Magnetic moments of SrCoGa (Pbcm)

The starting structure is that of CaPdAl (Pbcm), with Pd replaced by Co, Al replaced by Ga, and Ca replaced by Sr.

Method
VASP relaxed the atoms and the lattice in PBE, with PBE PAW potentials (Co, Ga_d, Sr_sv), a 520 eV cutoff, Gaussian smearing of 0.1 eV and 5×4×5 k-points along the computed cell's own vectors. The spins are collinear and spin–orbit coupling is left out, so no moment has an orbital part. An atom's moment is the part within a sphere round it, so the atoms' moments needn't add up to the cell's. In a test, a search of spin orders like the one below ended with antiparallel spins for three in four known antiferromagnets, and with parallel ones for seven in eight ferromagnets.

Computing times, on virtual CPUs of a shared Intel Xeon server
Method | k-points | Work | Runs | Total CPU time
PBE (VASP) | 5×4×5 | 1 cell of 12 atoms, relaxed | 8 | 6.6 h
A total includes any relaxation, mostly from another method's geometry, and further runs for band edges, spin states, other properties or references, whose cells and meshes can differ.

The PBE formation energy is against the pure elements, each relaxed by the same method, and has no fitted corrections. In a test on known compounds, such values lay typically 0.05 eV per atom from measured enthalpies, and over 0.18 in one case of ten. It doesn't show whether the crystal is stable against other compounds.

Results
Property | Method and value
Net spin moment of the 12-atom cell | PBE gives 0.31 μB
Formation energy | PBE gives −0.099 eV/atom
Volume | PBE gives 21.06 Å³ per atom

In PBE the state given has parallel spins, and no gap or one of under 0.1 eV. Its spins started with sizes of 2.5 μB on Co. The crystal was first relaxed from a start with parallel spins, and two other patterns of signs were then tried at that geometry. The first state is the one given. The nearest other had no atom with a moment of 0.1 μB or more, with a net moment of 0.00 μB for this cell, and lay within 1 meV per atom of Co of it, above or below. So small a difference leaves the true order open. The relaxation kept the symmetry of the atoms and their starting spins. Any distortions of under 0.02 Å were then averaged out.

Structure
The crystal is orthorhombic, Pbcm (No. 57), with a = 5.886 Å, b = 7.542 Å, c = 5.692 Å. These and the sites are of the conventional cell, and the computed one has 12 atoms.

Element | Site | Position | Spin moment in PBE (μB)
Co | 4d | 0.0950, 0.9879, 1/4 | 0.10
Ga | 4c | 0.0984, 1/4, 0 | 0.00
Sr | 4d | 0.6349, 0.1004, 1/4 | 0.00